Crystal record: Ba3La4O9 (R32)

Ba3La4O9 was built from Ba3Lu4O9 (R32) by replacing Lu by La.

Method
Structure relaxed by r2SCAN in our DFT code. Also run on that structure: the hybrid HSE06 (our DFT code). Relaxed separately: PBEsol (our DFT code).

Computing times, on virtual CPUs of a shared AMD EPYC server
Method | k-points | One run
r2SCAN (our DFT code) | 5×5×5 | 1.9 min on 1 CPU
PBEsol (our DFT code) | 5×5×5 | 97 s on 1 CPU
r2SCAN+D3(BJ) (our DFT code) | 5×5×5 | 87 s on 1 CPU
TASK (VASP) | 5×5×5 | not given
HSE06 (our DFT code) | 3×3×3 | 72 s on 2 CPUs
SCAN0 (VASP) | 3×3×3 | not given
One run is the wall time to compute the 16-atom cell from scratch, at fixed geometry with those k-points, plus any analysis of its bands, orbitals and charges, which differs between methods.

Structure
The crystal is trigonal (R32). Its primitive cell in extended XYZ format, in Å:
16
Lattice="6.371 0 0 -3.1855 -5.5175 0 0 3.6783 -9.0017" pbc="T T T"
O 3.788 0 0
O 1.292 -2.237 0
O -1.894 -3.28 0
O -1.205 -1.434 -6.019
O 1.844 -0.327 -6.019
O 5.732 1.76 -6.019
O 2.547 -3.6 -2.983
O 1.98 -0.406 -2.983
O -1.341 -1.512 -2.983
Ba 0 0 0
Ba 3.186 1.839 -6.825
Ba 0 -3.678 -2.177
La 3.186 -1.839 -4.86
La 0 0 -4.142
La 3.186 -1.839 -1.397
La 0 0 -7.604

La has 6 O at 2.33 to 2.65 Å.

Properties
Property | r2SCAN | HSE06 | PBEsol
Band gap (eV) | 3.35 | 4.39 | 2.91
Formation energy (eV/atom) | −3.294 | n/a | −3.095
Volume per atom (Å³) | 19.78 | n/a | 19.24
Bulk modulus (GPa) | n/a | n/a | 96
Harmonic-mean electron mass (m_e) | 0.636 | n/a | 0.550
Harmonic-mean hole mass (m_e) | 2.30 | n/a | 2.26

In r2SCAN the gap is direct; the valence edge is mainly O p. TASK in the program VASP disagrees on the harmonic-mean electron mass, giving 1.034 m_e.

Stability
At 0 K, r2SCAN finds it unstable, with imaginary vibration at the zone centre (down to 32i cm⁻¹).